Relaxed structures: Ba3NiTa2O9

One point defect at a time was put into Ba3NiTa2O9: O vacancy (next to 2 Ta); Ta interstitial. The perfect cell has 30 atoms. Its lattice was held, and the atoms relaxed.

Ba3NiTa2O9 (P-3m1), spin-polarized, relaxed in PBEsol (VASP):
{"group": "P-3m1", "cell": {"a": 5.717, "c": 7.038}, "sites": [["Ba", "1a", 0, 0, 0], ["Ba", "2d", "1/3", "2/3", 0.6601], ["Ni", "1b", 0, 0, 0.5], ["O", "3e", 0, 0.5, 0], ["O", "6i", 0.1696, 0.3393, 0.3269], ["Ta", "2d", "1/3", "2/3", 0.1772]]}

A neutral O vacancy (next to 2 Ta) in Ba3NiTa2O9 (P-3m1), 30-atom cell, spin-polarized, relaxed in PBEsol (VASP):
{"group": "C2/m", "cell": {"a": 9.903, "b": 5.717, "c": 14.076, "beta": 90.0}, "sites": [["Ba", "2a", 0, 0, 0], ["Ba", "2c", 0, 0, 0.5], ["Ba", "4i", 0.166, 0.5, 0.6681], ["Ba", "4i", 0.167, 0.5, 0.1726], ["Ni", "4i", 0.0001, 0, 0.75], ["O", "2d", 0, 0.5, 0.5], ["O", "4e", 0.25, 0.25, 0], ["O", "4f", 0.25, 0.25, 0.5], ["O", "4i", 0.1715, 0, 0.6642], ["O", "4i", 0.1716, 0, 0.1655], ["O", "8j", 0.0787, 0.2579, 0.8417], ["O", "8j", 0.0841, 0.2552, 0.3369], ["Ta", "4i", 0.1662, 0.5, 0.4115], ["Ta", "4i", 0.1706, 0.5, 0.9099]]}

A neutral Ta interstitial in Ba3NiTa2O9 (P-3m1), 30-atom cell, spin-polarized, relaxed in PBEsol (VASP):
31
Lattice="5.7172 0 0 -2.8586 4.9513 0 0 0 14.0764" pbc="T T T"
Ta -0.026 3.3 1.138
Ba 2.627 1.597 2.058
O -1.447 4.168 2.212
O -0.064 1.655 2.33
O 1.426 4.086 2.323
Ta -2.775 4.86 3.502
Ni 4.319 1.813 3.86
O 3.025 3.147 4.583
O 1.554 0.718 4.685
Ba 0.271 3.35 4.838
O 4.498 0.452 5.044
Ta 2.961 1.539 5.889
O -1.314 2.404 7.019
O 1.554 2.446 6.991
O 0.026 4.896 7.115
Ba -2.723 4.863 7.244
Ta 0.092 3.213 8.3
O 0.133 1.578 9.306
O 1.496 4.028 9.333
O -1.299 3.958 9.36
Ba 2.943 1.574 9.469
Ni -2.817 4.896 10.543
Ba 0.007 3.267 11.64
O 1.46 0.798 11.744
O 4.261 0.854 11.759
O 2.842 3.26 11.76
Ta 2.84 1.635 12.784
Ba 2.816 4.929 13.88
O 1.372 2.452 14.016
O -0.003 4.926 14.027
O 4.247 2.462 14.064
